Relaxed structures: Ti3Ni4

In Ti3Ni4, one Ti atom in 12 was replaced by Li, Cr or Pt. All runs used one cell of 28 atoms, in which the atoms and the lattice relaxed.

Li substituting for Ti in Ti3Ni4 (R-3), 1 in 12, relaxed in r2SCAN:
28
Lattice="0.0381 -6.43 -3.398 5.5768 -3.204 3.3127 -5.5308 -3.1335 3.3039" pbc="T T T"
Ni 0.033 -6.376 -0.91
Ni 1.822 -8.488 0.102
Ni -2.505 -6.782 0.168
Ni 0.909 -3.881 0.156
Ti -0.685 -8.514 0.501
Ti 2.246 -6.018 0.528
Ti -1.46 -4.604 0.595
Ti 3.404 -10.085 0.992
Ti -4.73 -7.45 1.005
Ti 1.515 -1.675 1.04
Ni -2.852 -9.031 1.424
Ni 3.835 -7.62 1.432
Ni -0.771 -2.431 1.435
Ni -0.003 -6.38 1.559
Ni 0.934 -10.301 1.763
Ni -3.79 -5.147 1.787
Ni 2.91 -3.721 1.84
Ti -1.384 -11.109 2.16
Ti 4.821 -5.329 2.194
Li -3.321 -2.704 2.258
Ti 1.495 -8.105 2.637
Ti -2.144 -6.74 2.72
Ti 0.754 -4.299 2.72
Ni -0.81 -8.933 3.057
Ni 2.622 -5.928 3.087
Ni -1.715 -4.28 3.123
Ni 5.57 -3.238 3.292
Ni 0.011 -6.394 4.099

Li substituting for Ti in Ti3Ni4 (R-3), 1 in 12, relaxed in PBEsol:
28
Lattice="0.0338 -6.3992 -3.377 5.5496 -3.1868 3.2954 -5.5089 -3.1243 3.2878" pbc="T T T"
Ni 0.026 -6.347 -0.903
Ni 1.805 -8.439 0.106
Ni -2.499 -6.766 0.17
Ni 0.903 -3.852 0.154
Ti -0.688 -8.484 0.499
Ti 2.236 -5.978 0.532
Ti -1.448 -4.6 0.59
Ti 3.378 -10.042 0.991
Ti -4.715 -7.415 1.001
Ti 1.497 -1.658 1.034
Ni -2.848 -8.988 1.427
Ni 3.824 -7.583 1.42
Ni -0.781 -2.435 1.431
Ni 0.008 -6.377 1.555
Ni 0.919 -10.257 1.753
Ni -3.774 -5.128 1.776
Ni 2.892 -3.699 1.834
Ti -1.395 -11.054 2.149
Ti 4.801 -5.299 2.189
Li -3.312 -2.693 2.252
Ti 1.499 -8.072 2.624
Ti -2.135 -6.707 2.71
Ti 0.739 -4.285 2.703
Ni -0.805 -8.881 3.044
Ni 2.61 -5.899 3.075
Ni -1.724 -4.261 3.11
Ni 5.53 -3.206 3.276
Ni 0.013 -6.369 4.079

Cr substituting for Ti in Ti3Ni4 (R-3), 1 in 12, spin-polarized, relaxed in r2SCAN:
28
Lattice="-0.0037 -6.4103 -3.37 5.6002 -3.1839 3.335 -5.5773 -3.1753 3.3055" pbc="T T T"
Ni -0.027 -6.381 -0.882
Ni 1.798 -8.428 0.136
Ni -2.659 -6.826 0.185
Ni 0.893 -3.899 0.183
Ti -0.721 -8.453 0.516
Ti 2.234 -6.005 0.566
Ti -1.531 -4.633 0.586
Ti -4.808 -7.547 1.011
Ti 3.33 -10.065 1.051
Ti 1.51 -1.661 1.05
Ni -2.827 -9.067 1.45
Ni -0.809 -2.481 1.44
Ni 3.826 -7.616 1.462
Ni -0.036 -6.269 1.588
Ni 0.882 -10.21 1.805
Ni -3.826 -5.193 1.838
Ni 2.946 -3.696 1.848
Ti -1.435 -11.108 2.206
Ti 4.842 -5.351 2.206
Cr -3.333 -2.707 2.307
Ti 1.421 -8.051 2.704
Ti -2.188 -6.792 2.724
Ti 0.782 -4.259 2.744
Ni -0.873 -8.956 3.104
Ni 2.661 -5.902 3.106
Ni -1.713 -4.349 3.119
Ni 5.524 -3.299 3.308
Ni -0.004 -6.37 4.126

Cr substituting for Ti in Ti3Ni4 (R-3), 1 in 12, spin-polarized, relaxed in PBEsol:
28
Lattice="0.0089 -6.3762 -3.3704 5.5716 -3.1504 3.283 -5.565 -3.1369 3.2857" pbc="T T T"
Ni 0.01 -6.343 -0.936
Ni 1.769 -8.405 0.134
Ni 0.879 -3.804 0.147
Ni -2.647 -6.788 0.191
Ti -0.746 -8.482 0.461
Ti 2.172 -5.942 0.531
Ti -1.468 -4.649 0.543
Ti 3.408 -9.966 1.004
Ti -4.835 -7.38 1.032
Ti 1.458 -1.657 1.06
Ni -2.906 -9.007 1.393
Ni 3.771 -7.47 1.413
Ni -0.834 -2.553 1.436
Ni -0.096 -6.429 1.537
Ni 0.886 -10.229 1.784
Ni -3.823 -5.01 1.795
Ni 2.841 -3.677 1.826
Ti -1.46 -11.049 2.183
Ti 4.797 -5.19 2.182
Cr -3.186 -2.614 2.267
Ti 1.457 -8.018 2.623
Ti -2.241 -6.718 2.693
Ti 0.739 -4.307 2.706
Ni -0.891 -8.829 3.012
Ni 2.673 -5.862 3.125
Ni -1.771 -4.323 3.111
Ni -5.346 -3.068 3.174
Ni 0.035 -6.322 4.036

Pt substituting for Ti in Ti3Ni4 (R-3), 1 in 12, relaxed in r2SCAN:
28
Lattice="0.0234 -6.3986 -3.3853 5.6045 -3.1812 3.3113 -5.5926 -3.1477 3.324" pbc="T T T"
Ni -0.033 -6.344 -0.867
Ni 1.81 -8.417 0.08
Ni 0.914 -3.88 0.136
Ni -2.558 -6.74 0.226
Ti -0.703 -8.436 0.483
Ti 2.237 -6.016 0.557
Ti -1.522 -4.572 0.613
Ti -4.757 -7.531 0.945
Ti 1.518 -1.59 0.967
Ti 3.266 -10.121 1.056
Ni 3.876 -7.656 1.447
Ni -0.725 -2.428 1.434
Ni -2.777 -9.011 1.494
Ni -0.074 -6.271 1.595
Ni 0.806 -10.171 1.7
Ni -3.788 -5.191 1.81
Ni 2.961 -3.683 1.838
Ti -1.471 -11.072 2.235
Ti 4.876 -5.344 2.16
Pt -3.344 -2.653 2.372
Ti 1.433 -8.037 2.654
Ti 0.805 -4.248 2.678
Ti -2.188 -6.777 2.753
Ni -0.843 -8.919 3.104
Ni 2.673 -5.918 3.054
Ni -1.638 -4.365 3.154
Ni 5.363 -3.277 3.362
Ni -0.036 -6.334 4.148

Pt substituting for Ti in Ti3Ni4 (R-3), 1 in 12, relaxed in PBEsol:
28
Lattice="0.0221 -6.3644 -3.3652 5.5793 -3.1652 3.2955 -5.5705 -3.1351 3.3104" pbc="T T T"
Ni -0.037 -6.308 -0.854
Ni 1.799 -8.368 0.084
Ni 0.914 -3.848 0.129
Ni -2.543 -6.717 0.238
Ti -0.709 -8.409 0.477
Ti 2.217 -5.981 0.566
Ti -1.502 -4.561 0.604
Ti -4.744 -7.491 0.935
Ti 1.512 -1.573 0.957
Ti 3.247 -10.067 1.063
Ni 3.861 -7.604 1.437
Ni -0.727 -2.419 1.422
Ni -2.779 -8.964 1.508
Ni -0.087 -6.272 1.603
Ni 0.793 -10.124 1.687
Ni -3.769 -5.16 1.794
Ni 2.949 -3.665 1.834
Ti -1.476 -11.014 2.23
Ti 4.86 -5.314 2.152
Pt -3.336 -2.641 2.371
Ti 1.438 -7.999 2.641
Ti -2.191 -6.747 2.748
Ti 0.799 -4.234 2.658
Ni -0.836 -8.861 3.087
Ni 2.669 -5.886 3.055
Ni -1.632 -4.355 3.135
Ni 5.337 -3.253 3.349
Ni -0.03 -6.303 4.135
